Relaxed structures: BaAuGa2

The outermost plane of Ga on both faces of a (11-20) film of BaAuGa2 was replaced by Al, Cd or In. The film has 16 atoms in its cell. They relaxed, at the in-plane lattice that an earlier step gave it.

A (11-20) film of BaAuGa2, about 9 Å thick (on the ordered crystal's own axes), relaxed in PBEsol (GPAW):
16
Lattice="6.4783 0 0 -2.9761 6.9987 0 0 0 19.5865" pbc="T T F"
Ba -1.488 3.499 6.263
Ga 1.796 2.194 6.524
Ga 1.706 4.805 6.524
Au 3.239 0 6.712
Ba 0 0 8.502
Ga 3.569 1.663 8.703
Ga -0.067 5.335 8.703
Au 1.751 3.499 8.919
Au 3.239 0 10.668
Ga 1.421 1.836 10.883
Ga 2.081 5.163 10.883
Ba -1.488 3.499 11.085
Au 1.751 3.499 12.874
Ga 3.194 1.306 13.062
Ga 0.308 5.693 13.062
Ba 0 0 13.324

A (11-20) film of BaAuGa2, about 9 Å thick (on the ordered crystal's own axes), with Al for the outermost Ga, relaxed in PBEsol (GPAW):
16
Lattice="6.4783 0 0 -2.9761 6.9987 0 0 0 20.0626" pbc="T T F"
Ba -1.488 3.499 6.514
Al 1.849 2.169 6.761
Al 1.654 4.829 6.761
Au 3.239 0 6.918
Ba 0 0 8.797
Ga 3.55 1.609 8.963
Ga -0.048 5.39 8.963
Au 1.751 3.499 9.056
Au 3.239 0 11.007
Ga 1.44 1.891 11.1
Ga 2.062 5.108 11.1
Ba -1.488 3.499 11.265
Au 1.751 3.499 13.144
Al 3.142 1.33 13.302
Al 0.361 5.669 13.302
Ba 0 0 13.549

A (11-20) film of BaAuGa2, about 9 Å thick (on the ordered crystal's own axes), with Cd for the outermost Ga, relaxed in PBEsol (GPAW):
16
Lattice="6.4783 0 0 -2.9761 6.9987 0 0 0 20.0626" pbc="T T F"
Cd 1.708 2.117 6.417
Cd 1.794 4.882 6.417
Ba -1.488 3.499 6.568
Au 3.239 0 7.072
Ba 0 0 8.706
Ga 3.569 1.687 9.003
Ga -0.066 5.312 9.003
Au 1.751 3.499 9.093
Au 3.239 0 10.969
Ga 1.422 1.813 11.06
Ga 2.081 5.186 11.06
Ba -1.488 3.499 11.357
Au 1.751 3.499 12.991
Ba 0 0 13.495
Cd 3.282 1.383 13.645
Cd 0.22 5.616 13.645

A (11-20) film of BaAuGa2, about 9 Å thick (on the ordered crystal's own axes), with In for the outermost Ga, relaxed in PBEsol (GPAW):
16
Lattice="6.4783 0 0 -2.9761 6.9987 0 0 0 20.0626" pbc="T T F"
In 1.674 2.083 6.414
In 1.828 4.916 6.414
Ba -1.488 3.499 6.577
Au 3.239 0 6.961
Ba 0 0 8.777
Ga 3.495 1.607 8.976
Au 1.751 3.499 9.026
Ga 0.008 5.391 8.976
Au 3.239 0 11.037
Ga 1.496 1.892 11.086
Ga 2.007 5.107 11.086
Ba -1.488 3.499 11.286
Au 1.751 3.499 13.102
Ba 0 0 13.486
In 3.316 1.417 13.649
In 0.186 5.582 13.649
